Relaxed structures: Cs2CrF6

The outermost plane of F on both faces of a (110) film of Cs2CrF6 was replaced by H, Cl or Br. The film has 36 atoms in its cell. They relaxed, at the in-plane lattice that an earlier step gave it.

A (110) film of Cs2CrF6, about 13 Å thick, spin-polarized, relaxed in PBEsol:
36
Lattice="6.2943 0 0 0 8.9015 0 0 0 25.0275" pbc="T T F"
F 1.824 4.451 6.63
F 4.471 4.451 6.63
Cs 0 2.354 7.898
F 3.147 2.628 7.906
Cr 3.147 4.451 7.854
F 3.147 6.273 7.906
Cs 0 6.547 7.898
F 1.856 4.451 9.178
F 4.438 4.451 9.178
F 1.287 0 9.564
F 5.007 0 9.564
Cr 0 0 10.873
F 0 1.837 10.878
F 0 7.064 10.878
Cs 3.147 2.227 10.989
Cs 3.147 6.674 10.989
F 1.296 0 12.167
F 4.998 0 12.167
F 1.851 4.451 12.86
F 4.443 4.451 12.86
Cs 0 2.223 14.038
Cs 0 6.678 14.038
F 3.147 2.614 14.149
F 3.147 6.288 14.149
Cr 3.147 4.451 14.155
F 1.86 4.451 15.463
F 4.434 4.451 15.463
F 1.291 0 15.85
F 5.003 0 15.85
F 0 1.823 17.121
Cs 3.147 2.097 17.129
Cs 3.147 6.805 17.129
F 0 7.079 17.121
Cr 0 0 17.173
F 1.324 0 18.398
F 4.971 0 18.398

A (110) film of Cs2CrF6, about 13 Å thick, spin-polarized, relaxed in r2SCAN:
36
Lattice="6.2943 0 0 0 8.9015 0 0 0 25.0275" pbc="T T F"
F 1.83 4.451 6.548
F 4.465 4.451 6.548
Cs 0 2.363 7.818
Cr 3.147 4.451 7.793
Cs 0 6.538 7.818
F 3.147 2.637 7.886
F 3.147 6.265 7.886
F 1.838 4.451 9.122
F 4.456 4.451 9.122
F 1.278 0 9.566
F 5.016 0 9.566
Cr 0 0 10.855
F 0 1.86 10.863
F 0 7.041 10.863
Cs 3.147 2.273 10.963
Cs 3.147 6.629 10.963
F 1.283 0 12.135
F 5.011 0 12.135
F 1.864 4.451 12.892
F 4.43 4.451 12.892
Cs 0 2.178 14.064
Cs 0 6.724 14.064
F 3.147 2.591 14.164
Cr 3.147 4.451 14.173
F 3.147 6.311 14.164
F 1.869 4.451 15.462
F 4.425 4.451 15.462
F 1.309 0 15.905
F 4.985 0 15.905
F 0 1.814 17.141
F 0 7.087 17.141
Cr 0 0 17.235
Cs 3.147 2.088 17.21
Cs 3.147 6.814 17.21
F 1.317 0 18.479
F 4.977 0 18.479

A (110) film of Cs2CrF6, about 13 Å thick, with H for the outermost F, spin-polarized, relaxed in PBEsol:
36
Lattice="6.2943 0 0 0 8.9015 0 0 0 24.7413" pbc="T T F"
H 2.121 4.451 6.363
H 4.173 4.451 6.363
F 3.147 2.669 7.564
Cr 3.147 4.451 7.606
F 3.147 6.233 7.564
Cs 0 2.338 7.87
Cs 0 6.563 7.87
F 1.741 4.451 8.92
F 4.553 4.451 8.92
F 1.293 0 9.428
F 5.001 0 9.428
Cr 0 0 10.756
F 0 1.848 10.763
F 0 7.053 10.763
Cs 3.147 2.254 10.855
Cs 3.147 6.648 10.855
F 1.305 0 12.049
F 4.989 0 12.049
F 1.842 4.451 12.692
F 4.453 4.451 12.692
Cs 0 2.197 13.886
Cs 0 6.704 13.886
F 3.147 2.602 13.979
Cr 3.147 4.451 13.985
F 3.147 6.299 13.979
F 1.854 4.451 15.313
F 4.44 4.451 15.313
F 1.406 0 15.821
F 4.888 0 15.821
Cs 3.147 2.112 16.872
Cs 3.147 6.789 16.872
Cr 0 0 17.135
F 0 1.782 17.177
F 0 7.12 17.177
H 1.026 0 18.378
H 5.268 0 18.378

A (110) film of Cs2CrF6, about 13 Å thick, with H for the outermost F, spin-polarized, relaxed in r2SCAN:
36
Lattice="6.2943 0 0 0 8.9015 0 0 0 24.7413" pbc="T T F"
H 2.133 4.451 6.327
H 4.162 4.451 6.327
F 3.147 2.651 7.576
Cr 3.147 4.451 7.574
F 3.147 6.25 7.576
Cs 0 2.328 7.815
Cs 0 6.574 7.815
F 1.742 4.451 8.897
F 4.552 4.451 8.897
F 1.28 0 9.443
F 5.015 0 9.443
Cr 0 0 10.76
F 0 1.866 10.766
Cs 3.147 2.268 10.826
Cs 3.147 6.633 10.826
F 0 7.035 10.766
F 1.298 0 12.034
F 4.996 0 12.034
F 1.849 4.451 12.707
F 4.445 4.451 12.707
Cs 0 2.182 13.915
Cs 0 6.719 13.915
F 3.147 2.585 13.975
Cr 3.147 4.451 13.981
F 3.147 6.317 13.975
F 1.867 4.451 15.298
F 4.427 4.451 15.298
F 1.405 0 15.844
F 4.889 0 15.844
Cs 3.147 2.123 16.926
Cs 3.147 6.778 16.926
Cr 0 0 17.167
F 0 1.799 17.166
F 0 7.102 17.166
H 1.015 0 18.414
H 5.28 0 18.414

A (110) film of Cs2CrF6, about 13 Å thick, with Cl for the outermost F, spin-polarized, relaxed in PBEsol:
36
Lattice="6.2943 0 0 0 8.9015 0 0 0 24.7413" pbc="T T F"
Cl 1.603 4.451 5.87
Cl 4.692 4.451 5.87
Cr 3.147 4.451 7.474
F 3.147 2.64 7.6
F 3.147 6.262 7.6
Cs 0 2.234 7.819
Cs 0 6.668 7.819
F 1.84 4.451 8.811
F 4.454 4.451 8.811
F 1.296 0 9.52
F 4.999 0 9.52
Cr 0 0 10.833
F 0 1.837 10.828
Cs 3.147 2.259 10.768
Cs 3.147 6.643 10.768
F 0 7.065 10.828
F 1.299 0 12.119
F 4.995 0 12.119
F 1.848 4.451 12.622
F 4.446 4.451 12.622
F 3.147 2.614 13.914
Cr 3.147 4.451 13.908
F 3.147 6.287 13.914
Cs 0 2.192 13.973
Cs 0 6.71 13.973
F 1.852 4.451 15.221
F 4.443 4.451 15.221
F 1.307 0 15.93
F 4.988 0 15.93
Cs 3.147 2.217 16.922
Cs 3.147 6.685 16.922
F 0 1.811 17.141
F 0 7.091 17.141
Cr 0 0 17.268
Cl 1.545 0 18.871
Cl 4.75 0 18.871

A (110) film of Cs2CrF6, about 13 Å thick, with Cl for the outermost F, spin-polarized, relaxed in r2SCAN:
36
Lattice="6.2943 0 0 0 8.9015 0 0 0 24.7413" pbc="T T F"
Cl 1.609 4.451 5.742
Cl 4.685 4.451 5.742
Cr 3.147 4.451 7.381
F 3.147 2.645 7.557
F 3.147 6.257 7.557
Cs 0 2.198 7.729
Cs 0 6.703 7.729
F 1.825 4.451 8.719
F 4.47 4.451 8.719
F 1.303 0 9.514
F 4.991 0 9.514
Cs 3.147 2.286 10.715
Cs 3.147 6.616 10.715
Cr 0 0 10.826
F 0 1.819 10.82
F 0 7.082 10.82
F 1.306 0 12.112
F 4.989 0 12.112
F 1.842 4.451 12.629
F 4.453 4.451 12.629
F 3.147 2.631 13.921
Cr 3.147 4.451 13.915
F 3.147 6.27 13.921
Cs 0 2.165 14.026
Cs 0 6.737 14.026
F 1.844 4.451 15.227
F 4.451 4.451 15.227
F 1.323 0 16.023
F 4.972 0 16.023
Cs 3.147 2.252 17.012
Cs 3.147 6.649 17.012
F 0 1.806 17.184
F 0 7.095 17.184
Cr 0 0 17.361
Cl 1.538 0 18.999
Cl 4.756 0 18.999

A (110) film of Cs2CrF6, about 13 Å thick, with Br for the outermost F, spin-polarized, relaxed in PBEsol:
36
Lattice="6.2943 0 0 0 8.9015 0 0 0 24.7413" pbc="T T F"
Br 1.586 4.451 5.572
Br 4.708 4.451 5.572
Cr 3.147 4.451 7.499
F 3.147 2.625 7.56
F 3.147 6.276 7.56
Cs 0 2.192 7.851
Cs 0 6.709 7.851
F 1.804 4.451 8.769
F 4.49 4.451 8.769
F 1.3 0 9.524
F 4.994 0 9.524
Cr 0 0 10.847
F 0 1.843 10.835
Cs 3.147 2.232 10.791
Cs 3.147 6.669 10.791
F 0 7.058 10.835
F 1.304 0 12.135
F 4.991 0 12.135
F 1.843 4.451 12.606
F 4.451 4.451 12.606
F 3.147 2.607 13.906
Cr 3.147 4.451 13.894
F 3.147 6.294 13.906
Cs 0 2.218 13.95
Cs 0 6.683 13.95
F 1.847 4.451 15.217
F 4.447 4.451 15.217
F 1.343 0 15.972
F 4.951 0 15.972
Cs 3.147 2.258 16.89
Cs 3.147 6.643 16.89
Cr 0 0 17.242
F 0 1.826 17.181
F 0 7.076 17.181
Br 1.561 0 19.17
Br 4.734 0 19.17

A (110) film of Cs2CrF6, about 13 Å thick, with Br for the outermost F, spin-polarized, relaxed in r2SCAN:
36
Lattice="6.2943 0 0 0 8.9015 0 0 0 24.7413" pbc="T T F"
Br 1.597 4.451 5.407
Br 4.697 4.451 5.407
F 3.147 2.606 7.489
Cr 3.147 4.451 7.45
F 3.147 6.295 7.489
Cs 0 2.158 7.773
Cs 0 6.743 7.773
F 1.792 4.451 8.71
F 4.502 4.451 8.71
F 1.306 0 9.517
F 4.989 0 9.517
Cs 3.147 2.257 10.736
Cs 3.147 6.644 10.736
Cr 0 0 10.84
F 0 1.828 10.825
F 0 7.074 10.825
F 1.31 0 12.127
F 4.984 0 12.127
F 1.837 4.451 12.614
F 4.457 4.451 12.614
F 3.147 2.623 13.916
Cr 3.147 4.451 13.901
F 3.147 6.278 13.916
Cs 0 2.193 14.005
Cs 0 6.708 14.005
F 1.841 4.451 15.224
F 4.453 4.451 15.224
F 1.355 0 16.031
F 4.939 0 16.031
Cs 3.147 2.292 16.969
Cs 3.147 6.609 16.969
Cr 0 0 17.291
F 0 1.845 17.252
F 0 7.057 17.252
Br 1.55 0 19.335
Br 4.744 0 19.335
